Relaxed structures: SnTiTe4

Hydrostatic pressure was applied to SnTiTe4. The atoms and the lattice relaxed at each pressure.

SnTiTe4 (P-3m1), relaxed in LDA (GPAW):
{"group": "P-3m1", "cell": {"a": 3.879, "c": 12.533}, "sites": [["Sn", "1a", 0, 0, 0], ["Te", "2d", "1/3", "2/3", 0.372], ["Te", "2d", "1/3", "2/3", 0.854], ["Ti", "1b", 0, 0, 0.5]]}

SnTiTe4 (P-3m1), relaxed in r2SCAN+rVV10 (VASP):
{"group": "P-3m1", "cell": {"a": 3.979, "c": 13.25}, "sites": [["Sn", "1a", 0, 0, 0], ["Te", "2d", "1/3", "2/3", 0.378], ["Te", "2d", "1/3", "2/3", 0.8643], ["Ti", "1b", 0, 0, 0.5]]}

SnTiTe4 (P-3m1), at 1.5 GPa, relaxed in rev-vdW-DF2 (VASP):
{"group": "P-3m1", "cell": {"a": 3.927, "c": 12.698}, "sites": [["Sn", "1a", 0, 0, 0], ["Te", "2d", "1/3", "2/3", 0.3718], ["Te", "2d", "1/3", "2/3", 0.8536], ["Ti", "1b", 0, 0, 0.5]]}

SnTiTe4 (P-3m1), at 1.5 GPa, relaxed in LDA (GPAW):
{"group": "P-3m1", "cell": {"a": 3.84, "c": 12.371}, "sites": [["Sn", "1a", 0, 0, 0], ["Te", "2d", "1/3", "2/3", 0.3698], ["Te", "2d", "1/3", "2/3", 0.8513], ["Ti", "1b", 0, 0, 0.5]]}

SnTiTe4 (P-3m1), at 1.5 GPa, relaxed in r2SCAN+rVV10 (VASP):
{"group": "P-3m1", "cell": {"a": 3.951, "c": 12.805}, "sites": [["Sn", "1a", 0, 0, 0], ["Te", "2d", "1/3", "2/3", 0.3742], ["Te", "2d", "1/3", "2/3", 0.8597], ["Ti", "1b", 0, 0, 0.5]]}

SnTiTe4 (P-3m1), at 3 GPa, relaxed in rev-vdW-DF2 (VASP):
{"group": "P-3m1", "cell": {"a": 3.885, "c": 12.561}, "sites": [["Sn", "1a", 0, 0, 0], ["Te", "2d", "1/3", "2/3", 0.3699], ["Te", "2d", "1/3", "2/3", 0.8511], ["Ti", "1b", 0, 0, 0.5]]}

SnTiTe4 (P-3m1), at 3 GPa, relaxed in LDA (GPAW):
{"group": "P-3m1", "cell": {"a": 3.802, "c": 12.277}, "sites": [["Sn", "1a", 0, 0, 0], ["Te", "2d", "1/3", "2/3", 0.3682], ["Te", "2d", "1/3", "2/3", 0.8492], ["Ti", "1b", 0, 0, 0.5]]}

SnTiTe4 (P-3m1), at 3 GPa, relaxed in r2SCAN+rVV10 (VASP):
{"group": "P-3m1", "cell": {"a": 3.923, "c": 12.536}, "sites": [["Sn", "1a", 0, 0, 0], ["Te", "2d", "1/3", "2/3", 0.3717], ["Te", "2d", "1/3", "2/3", 0.8567], ["Ti", "1b", 0, 0, 0.5]]}

SnTiTe4 (P-3m1), at 4.5 GPa, relaxed in rev-vdW-DF2 (VASP):
{"group": "P-3m1", "cell": {"a": 3.844, "c": 12.479}, "sites": [["Sn", "1a", 0, 0, 0], ["Te", "2d", "1/3", "2/3", 0.3685], ["Te", "2d", "1/3", "2/3", 0.8491], ["Ti", "1b", 0, 0, 0.5]]}

SnTiTe4 (P-3m1), at 4.5 GPa, relaxed in LDA (GPAW):
{"group": "P-3m1", "cell": {"a": 3.765, "c": 12.219}, "sites": [["Sn", "1a", 0, 0, 0], ["Te", "2d", "1/3", "2/3", 0.367], ["Te", "2d", "1/3", "2/3", 0.8475], ["Ti", "1b", 0, 0, 0.5]]}

SnTiTe4 (P-3m1), at 4.5 GPa, relaxed in r2SCAN+rVV10 (VASP):
{"group": "P-3m1", "cell": {"a": 3.895, "c": 12.365}, "sites": [["Sn", "1a", 0, 0, 0], ["Te", "2d", "1/3", "2/3", 0.3699], ["Te", "2d", "1/3", "2/3", 0.8545], ["Ti", "1b", 0, 0, 0.5]]}

SnTiTe4 (P-3m1), at 6 GPa, relaxed in rev-vdW-DF2 (VASP):
{"group": "P-3m1", "cell": {"a": 3.805, "c": 12.427}, "sites": [["Sn", "1a", 0, 0, 0], ["Te", "2d", "1/3", "2/3", 0.3674], ["Te", "2d", "1/3", "2/3", 0.8474], ["Ti", "1b", 0, 0, 0.5]]}

SnTiTe4 (P-3m1), at 6 GPa, relaxed in LDA (GPAW):
{"group": "P-3m1", "cell": {"a": 3.728, "c": 12.189}, "sites": [["Sn", "1a", 0, 0, 0], ["Te", "2d", "1/3", "2/3", 0.3661], ["Te", "2d", "1/3", "2/3", 0.846], ["Ti", "1b", 0, 0, 0.5]]}

SnTiTe4 (P-3m1), at 6 GPa, relaxed in r2SCAN+rVV10 (VASP):
{"group": "P-3m1", "cell": {"a": 3.866, "c": 12.244}, "sites": [["Sn", "1a", 0, 0, 0], ["Te", "2d", "1/3", "2/3", 0.3685], ["Te", "2d", "1/3", "2/3", 0.8529], ["Ti", "1b", 0, 0, 0.5]]}
